Relaxed structures: Ga5AlN6

Biaxial strain was applied to Ga5AlN6 in the (010) plane. Positive strain is tensile. Indices refer to the conventional cell of the ordered crystal (Cm). On the cubic axes of the simpler crystal in which Al and Ga aren't told apart, (010) is of the type {110}. The atoms and the rest of the lattice relaxed, so that the only stress is the imposed one.

Ga5AlN6 (Cm), +0.8% biaxial strain in the (010) plane, relaxed in PBEsol (VASP):
{"group": "Cm", "cell": {"a": 10.583, "b": 3.153, "c": 9.02, "beta": 115.22}, "sites": [["Al", "2a", 0.3335, 0, 0.1666], ["Ga", "2a", 0.167, 0.5, 0.8359], ["Ga", "2a", 0.167, 0.5, 0.3321], ["Ga", "2a", 0.3331, 0, 0.6671], ["Ga", "2a", 0.4996, 0.5, 0.4983], ["Ga", "2a", 0.4997, 0.5, 0.0024], ["N", "2a", 0.166, 0, 0.708], ["N", "2a", 0.1709, 0, 0.2067], ["N", "2a", 0.3332, 0.5, 0.5408], ["N", "2a", 0.3335, 0.5, 0.0475], ["N", "2a", 0.4972, 0, 0.369], ["N", "2a", 0.4992, 0, 0.8755]]}

Ga5AlN6 (Cm), +1.6% biaxial strain in the (010) plane, relaxed in PBEsol (VASP):
{"group": "Cm", "cell": {"a": 10.667, "b": 3.14, "c": 9.091, "beta": 115.22}, "sites": [["Al", "2a", 0.3335, 0, 0.167], ["Ga", "2a", 0.167, 0.5, 0.8362], ["Ga", "2a", 0.167, 0.5, 0.3326], ["Ga", "2a", 0.3332, 0, 0.6676], ["Ga", "2a", 0.4996, 0.5, 0.4987], ["Ga", "2a", 0.4997, 0.5, 0.0027], ["N", "2a", 0.1661, 0, 0.7076], ["N", "2a", 0.1709, 0, 0.2064], ["N", "2a", 0.3332, 0.5, 0.5405], ["N", "2a", 0.3335, 0.5, 0.0471], ["N", "2a", 0.4971, 0, 0.3686], ["N", "2a", 0.4992, 0, 0.8751]]}

Ga5AlN6 (Cm), +2.4% biaxial strain in the (010) plane, relaxed in PBEsol (VASP):
{"group": "Cm", "cell": {"a": 10.751, "b": 3.129, "c": 9.163, "beta": 115.22}, "sites": [["Al", "2a", 0.3335, 0, 0.1672], ["Ga", "2a", 0.167, 0.5, 0.8365], ["Ga", "2a", 0.167, 0.5, 0.3329], ["Ga", "2a", 0.3332, 0, 0.6679], ["Ga", "2a", 0.4996, 0.5, 0.4991], ["Ga", "2a", 0.4997, 0.5, 0.003], ["N", "2a", 0.1661, 0, 0.7073], ["N", "2a", 0.1709, 0, 0.2061], ["N", "2a", 0.3332, 0.5, 0.5402], ["N", "2a", 0.3335, 0.5, 0.0467], ["N", "2a", 0.4971, 0, 0.3683], ["N", "2a", 0.4992, 0, 0.8748]]}

Ga5AlN6 (Cm), +2.4% biaxial strain in the (010) plane, other dimensions held, relaxed in PBEsol (VASP):
{"group": "Cm", "cell": {"a": 10.751, "b": 3.166, "c": 9.163, "beta": 115.22}, "sites": [["Al", "2a", 0.3335, 0, 0.1669], ["Ga", "2a", 0.167, 0.5, 0.8361], ["Ga", "2a", 0.167, 0.5, 0.3325], ["Ga", "2a", 0.3332, 0, 0.6675], ["Ga", "2a", 0.4996, 0.5, 0.4987], ["Ga", "2a", 0.4997, 0.5, 0.0026], ["N", "2a", 0.1661, 0, 0.7077], ["N", "2a", 0.1709, 0, 0.2065], ["N", "2a", 0.3331, 0.5, 0.5406], ["N", "2a", 0.3335, 0.5, 0.0472], ["N", "2a", 0.4971, 0, 0.3687], ["N", "2a", 0.4992, 0, 0.8752]]}
